Pd7PbSb2 (Fmmm)

Pd7PbSb2 was modelled from Pd7BiAs2 (I4/mmm) by replacing Bi by Pb, then replacing As by Sb.

r2SCAN: meta-GGA DFT (VASP), gave the structure
PBEsol: plane-wave DFT (VASP), relaxed for itself
PET-OMat-S: machine-learned potential, relaxed for itself

Computing times, on virtual CPUs of a shared Intel Xeon server
Method | k-points | One run
r2SCAN (VASP) | 8×8×8 | 4 min on 4 CPUs
PBEsol (VASP) | 8×8×8 | 3.6 min on 2 CPUs
r2SCAN+SOC (VASP) | 8×8×8 | 8 min on 16 CPUs
r2SCAN-L (VASP) | 8×8×8 | 2.9 min on 4 CPUs
PET-OMat-S | n/a | under 1 s on 1 CPU
One run is the wall time to compute the 10-atom cell from scratch, at fixed geometry with those k-points, plus any analysis of its bands, orbitals and charges, which differs between methods.

To within 0.02 Å, the relaxed crystal has the higher symmetry I4/mmm. In a test of crystals so near a higher symmetry, about one in twenty had stopped over 1 meV per atom short of its minimum. Optical values are for the mean permittivity over polarisations, from direct transitions, broadened by 0.1 eV or more, and lack excitons, local fields and phonons. They have a k-mesh of their own (12×12×12), which can leave them a few per cent off. Free electrons have Gaussian fillings of 0.2 eV here, and an assumed damping of 0.1 eV. In tests on known metals, the reflectance of orange or red light was typically 5 points off, but up to 30 in coloured ones such as copper and gold.

The crystal is orthorhombic (Fmmm). Its primitive cell in JSON:
{"lattice_angstrom": [[0.0007, 4.0573, 0.0], [4.0573, 0.0007, 0.0], [2.029, 2.029, -11.1352]], "species": ["Sb", "Sb", "Pd", "Pd", "Pd", "Pd", "Pd", "Pd", "Pd", "Pb"], "fractional": [[0.1702, 0.1702, 0.6596], [0.8298, 0.8298, 0.3404], [0.0, 0.0, 0.0], [0.75, 0.25, 0.5], [0.25, 0.75, 0.5], [0.5935, 0.0935, 0.8129], [0.4065, 0.9065, 0.1871], [0.0935, 0.5935, 0.8129], [0.9065, 0.4065, 0.1871], [0.5, 0.5, 0.0]]}

Formation energy (eV/atom): r2SCAN gives −0.374, PBEsol gives −0.353, PET-OMat-S gives −0.352
Volume per atom (Å³): r2SCAN gives 18.33, PBEsol gives 17.86, PET-OMat-S gives 18.79
Reflectance at 589 nm (%): r2SCAN gives 62.2, PBEsol gives 60.6
Refractive index at 589 nm: r2SCAN gives 2.27, PBEsol gives 2.41

It has no band gap in r2SCAN.

At 0 K, PBEsol finds no imaginary vibration at the zone centre, though PET-OMat-S finds a vibration that is very soft or unstable.